Computed properties of LiNiC2O6 (R-3)

This crystal was derived from LiFeC2O6 (R-3) by replacing Fe by Ni.

We optimised the atoms and lattice with plane-wave r2SCAN in our DFT code, keeping the symmetry. We then ran the hybrid HSE06 (our DFT code) on the result. For comparison we relaxed it with PBEsol (our DFT code).

Computing times, on virtual CPUs of a shared AMD EPYC server
Method | k-points | One run
r2SCAN (our DFT code) | 8×8×8 | 89 s on 1 CPU
r2SCAN (VASP) | 8×8×8 | not given
PBEsol (our DFT code) | 8×8×8 | 59 s on 1 CPU
mTASK (VASP) | 8×8×8 | not given
r2SCAN (our DFT code, second run) | 8×8×8 | 43 s on 1 CPU
HSEsol (our DFT code) | 4×4×4 | 74 s on 1 CPU
HSE06 (our DFT code) | 8×8×8 | 48 s on 8 CPUs
One run is the wall time to compute the 10-atom cell from scratch, at fixed geometry with those k-points, plus any analysis of its bands, orbitals and charges, which differs between methods.

r2SCAN tends to overstate a metal's moments. The formation energy's elemental references include diamond-cubic C. HSE06 tends to make a metal's bands too wide and its moments too large, so a GGA is often nearer to measurement. The density of states is a broadened average over interpolated bands, and can be 20% or more from the value at the Fermi level itself. Bulk LiNiC2O6 was computed with parallel spins. At its relaxed geometry under PBEsol, the lower of two antiparallel starts ends within 15 meV per magnetic atom, so the true order is left open. That test may not hold for r2SCAN, which finds much larger moments. A review of the runs doubts the band gap and density of states from HSEsol (our DFT code) and HSE06 (our DFT code), as the run may have ended in a false, metastable or unconverged electronic or spin state.

The crystal is trigonal, R-3 (No. 148, hexagonal axes), with a = 4.547 Å, c = 14.826 Å. Its sites are Li 3a (0, 0, 0); C 6c (0, 0, 0.2436); O 18f (0.0107, 0.2867, 0.2445); Ni 3b (0, 0, 1/2).

At 0 K, PBEsol finds it unstable, with imaginary vibration at the zone centre (down to 187i cm⁻¹).

Formation energy (eV/atom): r2SCAN gives −1.507, PBEsol gives −1.397
Spin moment per atom (μB): r2SCAN gives 0.10, HSE06 gives 0.10, PBEsol gives 0.10
Volume per atom (Å³): r2SCAN gives 8.85, PBEsol gives 8.74
Density of states at E_F (states/eV per atom): r2SCAN gives 0.32, HSE06 gives 0.11, PBEsol gives 0.48

It has no band gap in r2SCAN, and the states at the Fermi level are mainly O p and Ni d. It has none in HSE06 either. mTASK in the program VASP disagrees on the spin moment per atom, giving 0.30 μB. The machine-learned potential PET-OMat-S disagrees on the volume per atom, giving 9.62 Å³. The hybrid HSE06 in the program VASP has no result, as it failed a test of convergence. PBEsol+DMFT in the program w2dynamics has no result, as its self-consistent loop didn't settle.